Relaxed structures: Ti2NbZn3

In Ti2NbZn3, every Nb atom was replaced by Zr, Mo or Hf. Each began in the structure of Ti2NbZn3, and the atoms and the lattice relaxed within its symmetry.

Ti2NbZn3 (P4/mmm), relaxed in r2SCAN+SOC:
{"group": "P4/mmm", "cell": {"a": 2.829, "c": 11.554}, "sites": [["Nb", "1a", 0, 0, 0], ["Ti", "2g", 0, 0, 0.3353], ["Zn", "1d", 0.5, 0.5, 0.5], ["Zn", "2h", 0.5, 0.5, 0.1716]]}

Ti2ZrZn3 (P4/mmm), relaxed in r2SCAN+SOC:
{"group": "P4/mmm", "cell": {"a": 3.184, "c": 9.603}, "sites": [["Ti", "2g", 0, 0, 0.3415], ["Zn", "1d", 0.5, 0.5, 0.5], ["Zn", "2h", 0.5, 0.5, 0.1875], ["Zr", "1a", 0, 0, 0]]}

Ti2MoZn3 (P4/mmm), relaxed in PBEsol:
{"group": "P4/mmm", "cell": {"a": 2.68, "c": 12.134}, "sites": [["Mo", "1a", 0, 0, 0], ["Ti", "2g", 0, 0, 0.3344], ["Zn", "1d", 0.5, 0.5, 0.5], ["Zn", "2h", 0.5, 0.5, 0.1665]]}

Ti2MoZn3 (P4/mmm), relaxed in r2SCAN+SOC:
{"group": "P4/mmm", "cell": {"a": 2.709, "c": 12.135}, "sites": [["Mo", "1a", 0, 0, 0], ["Ti", "2g", 0, 0, 0.3335], ["Zn", "1d", 0.5, 0.5, 0.5], ["Zn", "2h", 0.5, 0.5, 0.1663]]}

Ti2ZrZn3 (P4/mmm), held on the lattice of Ti2NbZn3, relaxed in r2SCAN:
{"group": "P4/mmm", "cell": {"a": 2.828, "c": 11.556}, "sites": [["Ti", "2g", 0, 0, 0.3395], ["Zn", "1d", 0.5, 0.5, 0.5], ["Zn", "2h", 0.5, 0.5, 0.1807], ["Zr", "1a", 0, 0, 0]]}

Ti2ZrZn3 (P4/mmm), held on the lattice of Ti2NbZn3, relaxed in PBEsol:
{"group": "P4/mmm", "cell": {"a": 2.798, "c": 11.536}, "sites": [["Ti", "2g", 0, 0, 0.3394], ["Zn", "1d", 0.5, 0.5, 0.5], ["Zn", "2h", 0.5, 0.5, 0.1802], ["Zr", "1a", 0, 0, 0]]}

Ti2ZrZn3 (P4/mmm), held on the lattice of Ti2NbZn3, relaxed in r2SCAN+SOC:
{"group": "P4/mmm", "cell": {"a": 2.829, "c": 11.554}, "sites": [["Ti", "2g", 0, 0, 0.3395], ["Zn", "1d", 0.5, 0.5, 0.5], ["Zn", "2h", 0.5, 0.5, 0.1806], ["Zr", "1a", 0, 0, 0]]}
